Relaxed structures: Pb3ZnSeTe3

In Pb3ZnSeTe3, a fraction x of the Pb atoms was replaced by Sn. Every composition used one cell of 8 atoms with 3 of these sites, and the atoms and the lattice relaxed.

Pb3ZnSeTe3 (Amm2), relaxed in r2SCAN (our DFT code):
{"group": "Amm2", "cell": {"a": 4.463, "b": 12.075, "c": 9.834}, "sites": [["Pb", "2b", 0.5, 0, 0.2556], ["Pb", "4d", 0, 0.2332, 0.5118], ["Se", "2a", 0, 0, 0.4403], ["Te", "2a", 0, 0, 0.9852], ["Te", "4e", 0.5, 0.213, 0.7314], ["Zn", "2b", 0.5, 0, 0.8325]]}

Pb3ZnSeTe3 (Amm2), relaxed in LDA (GPAW):
{"group": "Amm2", "cell": {"a": 4.378, "b": 11.854, "c": 9.264}, "sites": [["Pb", "2b", 0.5, 0, 0.2607], ["Pb", "4d", 0, 0.2372, 0.5007], ["Se", "2a", 0, 0, 0.4565], ["Te", "2a", 0, 0, 0.9868], ["Te", "4e", 0.5, 0.2166, 0.7338], ["Zn", "2b", 0.5, 0, 0.827]]}

Pb3ZnSeTe3 (Amm2), relaxed in rev-vdW-DF2 (CP2K):
{"group": "Amm2", "cell": {"a": 4.508, "b": 12.247, "c": 9.773}, "sites": [["Pb", "2b", 0.5, 0, 0.26], ["Pb", "4d", 0, 0.2347, 0.5083], ["Se", "2a", 0, 0, 0.4485], ["Te", "2a", 0, 0, 0.9847], ["Te", "4e", 0.5, 0.2151, 0.7312], ["Zn", "2b", 0.5, 0, 0.8278]]}

SnPb2ZnSeTe3 (Pm), relaxed in PBEsol (our DFT code):
{"group": "Pm", "cell": {"a": 7.489, "b": 4.41, "c": 7.613, "beta": 104.25}, "sites": [["Pb", "1a", 0.7368, 0, 0.2611], ["Pb", "1b", 0.2613, 0.5, 0.2684], ["Se", "1a", 0.4591, 0, 0.4686], ["Sn", "1a", 0.2623, 0, 0.7349], ["Te", "1a", 0.9911, 0, 0.9855], ["Te", "1b", 0.5088, 0.5, 0.9417], ["Te", "1b", 0.9551, 0.5, 0.5153], ["Zn", "1b", 0.8256, 0.5, 0.8246]]}

SnPb2ZnSeTe3 (Pm), relaxed in LDA (GPAW):
{"group": "Pm", "cell": {"a": 7.369, "b": 4.359, "c": 7.517, "beta": 104.64}, "sites": [["Pb", "1a", 0.736, 0, 0.2588], ["Pb", "1b", 0.2622, 0.5, 0.2696], ["Se", "1a", 0.4633, 0, 0.4722], ["Sn", "1a", 0.2603, 0, 0.7344], ["Te", "1a", 0.9914, 0, 0.9846], ["Te", "1b", 0.508, 0.5, 0.9426], ["Te", "1b", 0.9549, 0.5, 0.5148], ["Zn", "1b", 0.8239, 0.5, 0.823]]}

SnPb2ZnSeTe3 (Pm), relaxed in HSE06 (our DFT code):
{"group": "Pm", "cell": {"a": 7.7, "b": 4.434, "c": 7.738, "beta": 102.39}, "sites": [["Pb", "1a", 0.7445, 0, 0.2732], ["Pb", "1b", 0.2533, 0.5, 0.2665], ["Se", "1a", 0.444, 0, 0.4549], ["Sn", "1a", 0.2777, 0, 0.7406], ["Te", "1a", 0.9888, 0, 0.987], ["Te", "1b", 0.5105, 0.5, 0.9342], ["Te", "1b", 0.9503, 0.5, 0.5137], ["Zn", "1b", 0.831, 0.5, 0.8298]]}

SnPb2ZnSeTe3 (Pm), relaxed in rev-vdW-DF2 (CP2K):
{"group": "Pm", "cell": {"a": 7.751, "b": 4.49, "c": 7.809, "beta": 103.22}, "sites": [["Pb", "1a", 0.7425, 0, 0.2708], ["Pb", "1b", 0.2595, 0.5, 0.2668], ["Se", "1a", 0.4515, 0, 0.4596], ["Sn", "1a", 0.2723, 0, 0.7403], ["Te", "1a", 0.9869, 0, 0.9845], ["Te", "1b", 0.51, 0.5, 0.9386], ["Te", "1b", 0.9497, 0.5, 0.5136], ["Zn", "1b", 0.8274, 0.5, 0.8259]]}

Sn2PbZnSeTe3 (Amm2), relaxed in PBEsol (our DFT code):
{"group": "Amm2", "cell": {"a": 4.382, "b": 11.832, "c": 9.127}, "sites": [["Pb", "2b", 0.5, 0, 0.2686], ["Se", "2a", 0, 0, 0.4739], ["Sn", "4d", 0, 0.2375, 0.4969], ["Te", "2a", 0, 0, 0.9886], ["Te", "4e", 0.5, 0.2212, 0.7275], ["Zn", "2b", 0.5, 0, 0.8202]]}

Sn2PbZnSeTe3 (Amm2), relaxed in HSE06 (our DFT code):
{"group": "Amm2", "cell": {"a": 4.404, "b": 11.942, "c": 9.56}, "sites": [["Pb", "2b", 0.5, 0, 0.2632], ["Se", "2a", 0, 0, 0.4573], ["Sn", "4d", 0, 0.2339, 0.5079], ["Te", "2a", 0, 0, 0.9884], ["Te", "4e", 0.5, 0.2173, 0.7237], ["Zn", "2b", 0.5, 0, 0.8279]]}

Sn3ZnSeTe3 (Amm2), relaxed in PBEsol (our DFT code):
{"group": "Amm2", "cell": {"a": 4.346, "b": 11.756, "c": 9.159}, "sites": [["Se", "2a", 0, 0, 0.4609], ["Sn", "2b", 0.5, 0, 0.2662], ["Sn", "4d", 0, 0.2383, 0.4977], ["Te", "2a", 0, 0, 0.9944], ["Te", "4e", 0.5, 0.2223, 0.7293], ["Zn", "2b", 0.5, 0, 0.8244]]}

Sn3ZnSeTe3 (Amm2), relaxed in HSE06 (our DFT code):
{"group": "Amm2", "cell": {"a": 4.372, "b": 11.884, "c": 9.528}, "sites": [["Se", "2a", 0, 0, 0.4473], ["Sn", "2b", 0.5, 0, 0.2627], ["Sn", "4d", 0, 0.2357, 0.5081], ["Te", "2a", 0, 0, 0.9924], ["Te", "4e", 0.5, 0.2191, 0.7259], ["Zn", "2b", 0.5, 0, 0.8298]]}
